Relaxed structures: Li3Ag3Sn2

Biaxial strain was applied to Li3Ag3Sn2 in the (001) plane. Positive strain is tensile. Indices refer to the conventional cell of the ordered crystal (Pmm2). The atoms and the rest of the lattice relaxed, so that the only stress is the imposed one.

Li3Ag3Sn2 (Pmm2), -1.5% biaxial strain in the (001) plane, relaxed in PBE:
{"group": "Pmm2", "cell": {"a": 4.706, "b": 6.043, "c": 5.088}, "sites": [["Ag", "1b", 0, 0.5, 0.6569], ["Ag", "2h", 0.5, 0.2451, 0.8455], ["Li", "1c", 0.5, 0, 0.3263], ["Li", "2g", 0, 0.2508, 0.1667], ["Sn", "1a", 0, 0, 0.665], ["Sn", "1d", 0.5, 0.5, 0.3275]]}

Li3Ag3Sn2 (Pmm2), -3% biaxial strain in the (001) plane, relaxed in PBE:
{"group": "Pmm2", "cell": {"a": 4.635, "b": 5.951, "c": 5.167}, "sites": [["Ag", "1b", 0, 0.5, 0.6546], ["Ag", "2h", 0.5, 0.2452, 0.8511], ["Li", "1c", 0.5, 0, 0.3304], ["Li", "2g", 0, 0.2504, 0.1626], ["Sn", "1a", 0, 0, 0.6593], ["Sn", "1d", 0.5, 0.5, 0.3283]]}

Li3Ag3Sn2 (Pmm2), -4.5% biaxial strain in the (001) plane, relaxed in PBE:
{"group": "Pmm2", "cell": {"a": 4.563, "b": 5.859, "c": 5.263}, "sites": [["Ag", "1b", 0, 0.5, 0.6538], ["Ag", "2h", 0.5, 0.2453, 0.8573], ["Li", "1c", 0.5, 0, 0.3341], ["Li", "2g", 0, 0.2496, 0.1582], ["Sn", "1a", 0, 0, 0.6515], ["Sn", "1d", 0.5, 0.5, 0.3296]]}

Li3Ag3Sn2 (Pmm2), -4.5% biaxial strain in the (001) plane, other dimensions held, relaxed in PBE:
{"group": "Pmm2", "cell": {"a": 4.563, "b": 5.859, "c": 5.023}, "sites": [["Ag", "1b", 0, 0.5, 0.6602], ["Ag", "2h", 0.5, 0.2436, 0.8513], ["Li", "1c", 0.5, 0, 0.3277], ["Li", "2g", 0, 0.2486, 0.1633], ["Sn", "1a", 0, 0, 0.6545], ["Sn", "1d", 0.5, 0.5, 0.3284]]}
